Relaxed structures: PtCu5

Films of PtCu5 with (010) faces were cut to different thicknesses. Each has the bulk's composition, and bare surfaces. The in-plane lattice was held at the bulk's, and all atoms relaxed.

PtCu5 (Cmmm), relaxed in PBEsol (Quantum ESPRESSO):
{"group": "Cmmm", "cell": {"a": 3.668, "b": 10.73, "c": 3.643}, "sites": [["Cu", "2c", 0, 0.5, 0.5], ["Cu", "4i", 0, 0.3295, 0], ["Cu", "4j", 0, 0.1702, 0.5], ["Pt", "2a", 0, 0, 0]]}

The (010) surface of PtCu5 (Cmmm), 5.4 Å film, relaxed in r2SCAN (VASP):
6
Lattice="3.6718 0 0 0 3.6919 0 0 0 16.6646" pbc="T T F"
Cu 1.836 1.846 6.548
Cu 0 0 6.551
Cu 1.836 0 8.332
Pt 0 1.846 8.332
Cu 0 0 10.113
Cu 1.836 1.846 10.116

The (010) surface of PtCu5 (Cmmm), 5.4 Å film, relaxed in PBEsol (Quantum ESPRESSO):
6
Lattice="3.6435 0 0 0 3.668 0 0 0 16.6646" pbc="T T F"
Cu 1.822 1.834 6.546
Cu 0 0 6.551
Cu 1.822 0 8.332
Pt 0 1.834 8.332
Cu 0 0 10.114
Cu 1.822 1.834 10.119

The (010) surface of PtCu5 (Cmmm), 10.8 Å film, relaxed in r2SCAN (VASP):
12
Lattice="3.6718 0 0 0 3.6919 0 0 0 22.0401" pbc="T T F"
Cu 0 0 6.542
Cu 1.836 1.846 6.547
Cu 1.836 0 8.327
Pt 0 1.846 8.322
Cu 0 0 10.167
Cu 1.836 1.846 10.164
Cu 1.836 0 11.876
Cu 0 1.846 11.874
Pt 0 0 13.718
Cu 1.836 1.846 13.713
Cu 1.836 0 15.493
Cu 0 1.846 15.498

The (010) surface of PtCu5 (Cmmm), 10.8 Å film, relaxed in PBEsol (Quantum ESPRESSO):
12
Lattice="3.6435 0 0 0 3.668 0 0 0 22.0401" pbc="T T F"
Cu 0 0 6.542
Cu 1.822 1.834 6.546
Cu 1.822 0 8.327
Pt 0 1.834 8.321
Cu 0 0 10.163
Cu 1.822 1.834 10.162
Cu 1.822 0 11.878
Cu 0 1.834 11.877
Pt 0 0 13.719
Cu 1.822 1.834 13.713
Cu 1.822 0 15.494
Cu 0 1.834 15.498

The (010) surface of PtCu5 (Cmmm), 16.1 Å film, relaxed in r2SCAN (VASP):
18
Lattice="3.6718 0 0 0 3.6919 0 0 0 27.4156" pbc="T T F"
Cu 0 0 6.521
Cu 1.836 1.846 6.522
Cu 1.836 0 8.308
Pt 0 1.846 8.3
Cu 1.836 1.846 10.149
Cu 0 0 10.152
Cu 1.836 0 11.871
Cu 0 1.846 11.864
Pt 0 0 13.708
Cu 1.836 1.846 13.708
Cu 1.836 0 15.544
Cu 0 1.846 15.552
Cu 0 0 17.263
Cu 1.836 1.846 17.266
Cu 1.836 0 19.108
Pt 0 1.846 19.115
Cu 0 0 20.895
Cu 1.836 1.846 20.894

The (010) surface of PtCu5 (Cmmm), 16.1 Å film, relaxed in PBEsol (Quantum ESPRESSO):
18
Lattice="3.6435 0 0 0 3.668 0 0 0 27.4156" pbc="T T F"
Cu 0 0 6.531
Cu 1.822 1.834 6.531
Cu 1.822 0 8.318
Pt 0 1.834 8.31
Cu 0 0 10.156
Cu 1.822 1.834 10.154
Cu 1.822 0 11.875
Cu 0 1.834 11.87
Pt 0 0 13.708
Cu 1.822 1.834 13.708
Cu 1.822 0 15.541
Cu 0 1.834 15.546
Cu 0 0 17.26
Cu 1.822 1.834 17.262
Cu 1.822 0 19.097
Pt 0 1.834 19.106
Cu 0 0 20.884
Cu 1.822 1.834 20.884

The (010) surface of PtCu5 (Cmmm), 21.5 Å film, relaxed in r2SCAN (VASP):
24
Lattice="3.6718 0 0 0 3.6919 0 0 0 32.7911" pbc="T T F"
Cu 0 0 6.519
Cu 1.836 1.846 6.521
Cu 1.836 0 8.304
Pt 0 1.846 8.299
Cu 0 0 10.148
Cu 1.836 1.846 10.149
Cu 1.836 0 11.867
Cu 0 1.846 11.862
Pt 0 0 13.698
Cu 1.836 1.846 13.701
Cu 1.836 0 15.536
Cu 0 1.846 15.541
Cu 0 0 17.25
Cu 1.836 1.846 17.255
Cu 1.836 0 19.09
Pt 0 1.846 19.094
Cu 0 0 20.929
Cu 1.836 1.846 20.924
Cu 1.836 0 22.642
Cu 0 1.846 22.643
Pt 0 0 24.492
Cu 1.836 1.846 24.487
Cu 1.836 0 26.27
Cu 0 1.846 26.273

The (010) surface of PtCu5 (Cmmm), 21.5 Å film, relaxed in PBEsol (Quantum ESPRESSO):
24
Lattice="3.6435 0 0 0 3.668 0 0 0 32.7911" pbc="T T F"
Cu 0 0 6.53
Cu 1.822 1.834 6.532
Cu 1.822 0 8.316
Pt 0 1.834 8.308
Cu 0 0 10.151
Cu 1.822 1.834 10.152
Cu 1.822 0 11.87
Cu 0 1.834 11.867
Pt 0 0 13.7
Cu 1.822 1.834 13.705
Cu 1.822 0 15.535
Cu 0 1.834 15.54
Cu 0 0 17.251
Cu 1.822 1.834 17.256
Cu 1.822 0 19.086
Pt 0 1.834 19.091
Cu 0 0 20.925
Cu 1.822 1.834 20.921
Cu 1.822 0 22.639
Cu 0 1.834 22.641
Pt 0 0 24.483
Cu 1.822 1.834 24.476
Cu 1.822 0 26.259
Cu 0 1.834 26.261
